Computed properties of Ti5ZnGa2 (I4/mmm)

The starting structure is a calculated one from the Alexandria database (agm005961335).

Method
r2SCAN: meta-GGA DFT (VASP), gave the structure
HSE06: hybrid DFT (VASP), at the r2SCAN geometry
PBEsol: plane-wave DFT (VASP), relaxed for itself
SevenNet-0: machine-learned potential, relaxed for itself

Computing times, on virtual CPUs of a shared Intel Xeon server
Method | k-points | One run
r2SCAN (VASP) | 10×10×10 | not given
r2SCAN (GPAW) | 10×10×10 | 12 min on 8 CPUs
PBEsol (VASP) | 10×10×10 | not given
MS2 (VASP) | 10×10×10 | not given
MN12-L (VASP) | 10×10×10 | not given
HSE06 (VASP) | 8×8×8 | not given
SevenNet-0 | n/a | under 1 s on 1 CPU
PBEsol+DMFT (w2dynamics) | 10×10×10 | not given
One run is the wall time to compute the 8-atom cell from scratch, at fixed geometry with those k-points, plus any analysis of its bands, orbitals and charges, which differs between methods. HSE06 (VASP) takes its exact exchange from every second k-point along each axis. DMFT's k-points and times are for primitive cells, which can have fewer atoms, and one run covers its bands and all the iterations of its loop.

HSE06 tends to make a metal's bands too wide and its moments too large, so a GGA is often nearer to measurement. The density of states is a broadened average over interpolated bands, and can be 20% or more from the value at the Fermi level itself.

Structure
{"space_group": "I4/mmm (No. 139)", "abc_angstrom": [4.003, 4.003, 15.82], "angles": [90, 90, 90], "sites": [["Ti", "2a", 0, 0, 0], ["Ti", "8g", 0, 0.5, 0.1283], ["Zn", "2b", 0, 0, 0.5], ["Ga", "4e", 0, 0, 0.2501]]}

Properties
Property | Method and value
Formation energy (eV/atom) | r2SCAN gives −0.323, PBEsol gives −0.325, SevenNet-0 gives −0.351
Volume per atom (Å³) | r2SCAN gives 15.84, PBEsol gives 15.37, SevenNet-0 gives 16.14
Bulk modulus (GPa) | SevenNet-0 gives 117
Density of states at E_F (states/eV per atom) | r2SCAN gives 0.88, HSE06 gives 0.53, PBEsol gives 0.93

It has no band gap in r2SCAN, and the states at the Fermi level are mainly Ti d. It has none in HSE06 either. Dynamical mean-field theory (PBEsol+DMFT in w2dynamics; U = 3.7 eV and J = 0.57 eV on Ti d) describes the paramagnet at 600 K. Such results depend on U and J. The paramagnet is a Fermi liquid. It has a mass enhancement of 1.3 and no large unscreened d moment.

Stability
At 0 K, SevenNet-0 finds no imaginary vibration in a supercell of 32 atoms.